Computed properties of Pb2RuGeO6 (I4/m)

Pb2RuGeO6 was built from Pb2RuSnO6 (I4/m; itself made from SrRuO3 by substitution) by replacing Sn by Ge.

VASP relaxed the cell in PBEsol, with PBE PAW potentials (O, Ge_d, Ru_pv, Pb_d), a 520 eV cutoff, Gaussian smearing of 0.1 eV. That geometry also served for r2SCAN (VASP). A copy was also relaxed with the machine-learned potential SevenNet-0.

Computing times, on virtual CPUs of a shared server
Method | k-points | Work | Runs | Total CPU time
PBEsol (VASP) | 7×7×7 | 5 cells of 10 atoms, relaxed | 42 | 5.2 h
r2SCAN (VASP) | 7×7×7 | 5 cells of 10 atoms, fixed geometry | 5 | 77 min
SevenNet-0 | n/a | 5 cells of 10 atoms, relaxed, some with phonons | 88 | 1.5 min
This crystal was computed as one of a series. A total includes any relaxation, mostly from another method's geometry, and further runs for band edges, spin states, other properties or references, whose cells and meshes can differ.

PBEsol often misses the gap of magnetic compounds like this one. The density of states is a broadened average over interpolated bands, and can be 20% or more from the value at the Fermi level itself. Bulk Pb2RuGeO6 was computed with parallel spins. At its relaxed geometry under PBEsol, one antiparallel start ends within 15 meV per magnetic atom, so the true order is left open.

The crystal is tetragonal (I4/m). Its primitive cell in POSCAR format:
Pb2RuGeO6
1.0
3.9738 -2.7282 2.7282
3.9738 2.7282 -2.7282
-3.9738 2.7282 2.7282
O Ru Ge Pb
6 1 1 2
Direct
0.2982 0.7845 0.0827
0.7845 0.7018 0.4863
0.2155 0.2982 0.5137
0.7018 0.2155 0.9173
0.2523 0.2523 0
0.7477 0.7477 0
0 0 0
0.5 0.5 0
0.75 0.25 0.5
0.25 0.75 0.5

Property | Method and value
Formation energy (eV/atom) | PBEsol gives −1.209, SevenNet-0 gives −1.152
Spin moment per atom (μB) | PBEsol gives 0.20, r2SCAN gives 0.20
Volume per atom (Å³) | PBEsol gives 11.83, SevenNet-0 gives 12.26
Density of states at E_F (states/eV per atom) | PBEsol gives 0.46, r2SCAN gives 0.34

It has no band gap in PBEsol, and the states at the Fermi level are mainly Ru d and O p.

At 0 K, SevenNet-0 finds it unstable, with imaginary vibration at the zone centre (down to 71i cm⁻¹).